Orthorhombic CaFe2Ta2O9 from first principles

The starting structure is that of SrBi2Nb2O9 (Cmc21), with Bi replaced by Fe, Nb replaced by Ta, and Sr replaced by Ca.

VASP relaxed the atoms and the lattice in PBE+U, with PBE PAW potentials (O, Ca_pv, Fe_pv, Ta_pv), a 520 eV cutoff, Gaussian smearing of 0.05 eV, U = 5.3 eV on Fe d and 4×4×4 k-points along the computed cell's own vectors. r2SCAN was run once at that geometry, with no U, from the same starting spins. The spins are collinear and spin–orbit coupling is left out, so no moment has an orbital part. An atom's moment is the part within a sphere round it, so the atoms' moments needn't add up to the cell's. In a test, such moments on V to Ni lay typically 0.2 to 0.4 μB from measured ordered moments. In a test, a search of spin orders like the one below ended with antiparallel spins for three in four known antiferromagnets, and with parallel ones for seven in eight ferromagnets.

Computing times, on virtual CPUs of a shared server
Method | k-points | Work | Runs | Total CPU time
PBE+U (VASP) | 4×4×4 | 1 cell of 28 atoms, relaxed | 7 | 7.6 h
r2SCAN (VASP) | 4×4×4 | 1 cell of 28 atoms, fixed geometry | 1 | 2.4 h
A total includes any relaxation, mostly from another method's geometry, and further runs for band edges, spin states, other properties or references, whose cells and meshes can differ.

The atoms moved far, or the cell changed much in shape, as it relaxed. So its bonds may not be those of the starting structure. The PBE+U formation energy is against the pure elements, each relaxed by the same method but with no U on Fe. It includes the fitted corrections of Wang et al. (2021) that the Materials Project uses: −0.687 eV for each O and −2.256 eV for each Fe. In a test on known compounds, such values lay typically 0.05 eV per atom from measured enthalpies, and over 0.18 in one case of ten. It doesn't show whether the crystal is stable against other compounds.

Property | Method and value
Net spin moment of the 28-atom cell | PBE+U gives 0.00 μB, r2SCAN gives 0.00 μB
Formation energy | PBE+U gives −2.784 eV/atom
Volume | PBE+U gives 13.05 Å³ per atom

In PBE+U the state given has antiparallel spins that cancel, and a gap at the computed k-points. Its spins started with sizes of 5 μB on Fe. The crystal was first relaxed from a start with parallel spins, and two other patterns of signs were then tried at that geometry. The lower lay 143 meV per atom of Fe below the first state, so it was relaxed in its turn and is the one given. The first had parallel spins, with a net moment of 20.00 μB for this cell. An order that wasn't tried may lie lower. The relaxation kept the symmetry of the atoms and their starting spins. Any distortions of under 0.02 Å were then averaged out.

The crystal is orthorhombic (Cmc21). Its 28-atom cell in extended XYZ format, in Å:
28
Lattice="0 5.4915 0 0 0 5.4665 12.1683 -2.7458 0" pbc="T T T"
O 10.684 -0.166 3.814
O 1.484 2.912 1.081
O 10.684 0.166 1.081
O 1.484 2.579 3.814
O 9.943 2.524 3.459
O 2.225 0.222 0.725
O 9.943 2.967 0.725
O 2.225 -0.222 3.459
O 5.9 1.826 4.488
O 6.268 0.92 1.755
O 0 0.919 2.201
O 0 4.573 4.934
O 8.33 -0.658 2.333
O 3.838 3.404 5.066
O 8.33 0.658 5.066
O 3.838 2.088 2.333
O 6.268 -0.92 4.488
O 5.9 3.666 1.755
Ca 0 1.404 5.272
Ca 0 4.088 2.539
Fe 7.016 -0.551 0.827
Fe 5.152 3.297 3.56
Fe 7.016 0.551 3.56
Fe 5.152 2.194 0.827
Ta 10.114 1.37 5.106
Ta 10.114 -1.37 2.373
Ta 2.054 4.116 5.106
Ta 2.054 1.376 2.373

Spin moments in μB, in the same order of atoms:
PBE+U: 0.00 0.00 0.00 0.00 0.00 0.00 0.00 0.00 −0.12 0.12 0.00 0.00 0.11 −0.11 0.11 −0.11 0.12 −0.12 0.00 0.00 4.22 −4.22 4.22 −4.22 0.02 0.02 −0.02 −0.02
r2SCAN: 0.00 0.00 0.00 0.00 0.01 −0.01 0.01 −0.01 −0.15 0.15 0.00 0.00 0.14 −0.14 0.14 −0.14 0.15 −0.15 0.00 0.00 3.99 −3.99 3.99 −3.99 0.02 0.02 −0.02 −0.02